Crystal record: AlInSi2O6 (P312)

This crystal was built from InSiS3 (P-31m) by replacing 50% of the In by Al in an ordered pattern, then replacing S by O.

How was it computed?
We optimised the atoms and lattice with plane-wave HSE06+D3 in VASP, keeping the symmetry. We then ran mBJ (VASP) on the result. For comparison we relaxed it with r2SCAN+D3(BJ) (VASP) and the machine-learned potential MACE-MPA-0+D3(BJ).

Computing times, on virtual CPUs of a shared Intel Xeon server
Method | k-points | One run
HSE06+D3 (VASP) | 3×3×2 | 4.7 min on 1 CPU
r2SCAN+D3(BJ) (VASP) | 6×6×5 | 2.3 min on 1 CPU
mBJ (VASP) | 6×6×5 | 2.8 min on 1 CPU
LMBJ (VASP) | 6×6×5 | 4.2 min on 1 CPU
HSE03 (VASP) | 3×3×3 | 3.4 min on 4 CPUs
MACE-MPA-0+D3(BJ) | n/a | under 1 s on 1 CPU
One run is the wall time to compute the 10-atom cell from scratch, at fixed geometry with those k-points, plus any analysis of its bands, orbitals and charges, which differs between methods. Semilocal runs correct the energies, forces and stresses of HSE06+D3 (VASP) and HSE03 (VASP) for a coarse k-mesh, and a single run's time leaves them out.

HSE06+D3 (VASP): In tests on layered crystals, this functional mostly had a layer's own lattice within 1%, but put the layers 2 to 3% too far apart. The HSE06+D3 k-mesh is coarse, which can put its gap about 0.1 eV off.

What does the calculation predict?
Property | Method and value
Band gap (eV) | HSE06+D3 gives 1.41, r2SCAN+D3(BJ) gives 0.42, mBJ gives 2.29
Formation energy (eV/atom) | r2SCAN+D3(BJ) gives −2.093, MACE-MPA-0+D3(BJ) gives −2.098
Volume per atom (Å³) | HSE06+D3 gives 13.04, r2SCAN+D3(BJ) gives 12.55, MACE-MPA-0+D3(BJ) gives 13.47
Harmonic-mean electron mass (m_e) | r2SCAN+D3(BJ) gives 0.569, mBJ gives 0.550
Harmonic-mean hole mass (m_e) | r2SCAN+D3(BJ) gives 3.99
Highest TO phonon at Γ (cm⁻¹) | MACE-MPA-0+D3(BJ) gives 809

In HSE06+D3 the gap is indirect; the conduction edge is mainly Si p, In s and O s. The hybrid HSE03 in the program VASP disagrees on the harmonic-mean hole mass, giving 5.16 m_e.

What is known of its stability?
At 0 K, HSE06+D3 finds it unstable against strain.

Where are the atoms?
Trigonal, P312 (No. 149), with a = 5.026 Å, c = 5.961 Å
Si 2g (0, 0, 0.176)
O 6l (0.0343, 0.3472, 0.209)
Al 1c (1/3, 2/3, 0)
In 1e (2/3, 1/3, 0)

Al has 6 O at 1.99 Å; In has 6 O at 2.20 Å.